Relaxed structures: In2O3

Biaxial strain was applied to In2O3 in the (0001) plane. Positive strain is tensile. The atoms and the rest of the lattice relaxed, so that the only stress is the imposed one.

In2O3 (R-3c), relaxed in PBE (VASP):
{"group": "R-3c", "cell": {"a": 5.581, "c": 14.768}, "sites": [["In", "12c", 0, 0, 0.1429], ["O", "18e", 0, 0.2965, 0.25]]}

In2O3 (R-3c), relaxed in PW91 (Quantum ESPRESSO):
{"group": "R-3c", "cell": {"a": 5.558, "c": 14.701}, "sites": [["In", "12c", 0, 0, 0.1427], ["O", "18e", 0, 0.2966, 0.75]]}

In2O3 (R-3c), relaxed in LAK (VASP):
{"group": "R-3c", "cell": {"a": 5.56, "c": 14.735}, "sites": [["In", "12c", 0, 0, 0.1431], ["O", "18e", 0, 0.2967, 0.75]]}

In2O3 (R-3c), relaxed in PBEsol (SIESTA):
{"group": "R-3c", "cell": {"a": 5.562, "c": 14.572}, "sites": [["In", "12c", 0, 0, 0.1415], ["O", "18e", 0, 0.2938, 0.25]]}

In2O3 (R-3c), +1.2% biaxial strain in the (0001) plane, relaxed in PBE (VASP):
{"group": "R-3c", "cell": {"a": 5.648, "c": 14.595}, "sites": [["In", "12c", 0, 0, 0.142], ["O", "18e", 0, 0.2964, 0.75]]}

In2O3 (R-3c), +1.2% biaxial strain in the (0001) plane, relaxed in LAK (VASP):
{"group": "R-3c", "cell": {"a": 5.626, "c": 14.56}, "sites": [["In", "12c", 0, 0, 0.1421], ["O", "18e", 0, 0.2966, 0.25]]}

In2O3 (R-3c), +1.2% biaxial strain in the (0001) plane, relaxed in PBEsol (SIESTA):
{"group": "R-3c", "cell": {"a": 5.629, "c": 14.378}, "sites": [["In", "12c", 0, 0, 0.1404], ["O", "18e", 0, 0.2939, 0.25]]}

In2O3 (R-3c), +2.4% biaxial strain in the (0001) plane, relaxed in PBE (VASP):
{"group": "R-3c", "cell": {"a": 5.714, "c": 14.43}, "sites": [["In", "12c", 0, 0, 0.1412], ["O", "18e", 0, 0.2964, 0.75]]}

In2O3 (R-3c), +2.4% biaxial strain in the (0001) plane, relaxed in LAK (VASP):
{"group": "R-3c", "cell": {"a": 5.693, "c": 14.418}, "sites": [["In", "12c", 0, 0, 0.1411], ["O", "18e", 0, 0.2965, 0.75]]}

In2O3 (R-3c), +2.4% biaxial strain in the (0001) plane, relaxed in PBEsol (SIESTA):
{"group": "R-3c", "cell": {"a": 5.696, "c": 14.207}, "sites": [["In", "12c", 0, 0, 0.1396], ["O", "18e", 0, 0.2941, 0.75]]}

In2O3 (R-3c), +3.6% biaxial strain in the (0001) plane, relaxed in PBE (VASP):
{"group": "R-3c", "cell": {"a": 5.781, "c": 14.276}, "sites": [["In", "12c", 0, 0, 0.1404], ["O", "18e", 0, 0.2966, 0.75]]}

In2O3 (R-3c), +3.6% biaxial strain in the (0001) plane, relaxed in PW91 (Quantum ESPRESSO):
{"group": "R-3c", "cell": {"a": 5.758, "c": 14.209}, "sites": [["In", "12c", 0, 0, 0.1402], ["O", "18e", 0, 0.2967, 0.75]]}

In2O3 (R-3c), +3.6% biaxial strain in the (0001) plane, relaxed in LAK (VASP):
{"group": "R-3c", "cell": {"a": 5.759, "c": 14.276}, "sites": [["In", "12c", 0, 0, 0.1406], ["O", "18e", 0, 0.2967, 0.25]]}

In2O3 (R-3c), +3.6% biaxial strain in the (0001) plane, relaxed in PBEsol (SIESTA):
{"group": "R-3c", "cell": {"a": 5.763, "c": 14.042}, "sites": [["In", "12c", 0, 0, 0.1388], ["O", "18e", 0, 0.2944, 0.25]]}

In2O3 (R-3c), +3.6% biaxial strain in the (0001) plane, other dimensions held, relaxed in PBE (VASP):
{"group": "R-3c", "cell": {"a": 5.781, "c": 14.768}, "sites": [["In", "12c", 0, 0, 0.1423], ["O", "18e", 0, 0.2967, 0.75]]}

In2O3 (R-3c), +3.6% biaxial strain in the (0001) plane, other dimensions held, relaxed in LAK (VASP):
{"group": "R-3c", "cell": {"a": 5.759, "c": 14.737}, "sites": [["In", "12c", 0, 0, 0.1421], ["O", "18e", 0, 0.2967, 0.25]]}

In2O3 (R-3c), +3.6% biaxial strain in the (0001) plane, other dimensions held, relaxed in PBEsol (SIESTA):
{"group": "R-3c", "cell": {"a": 5.763, "c": 14.571}, "sites": [["In", "12c", 0, 0, 0.1411], ["O", "18e", 0, 0.2946, 0.25]]}
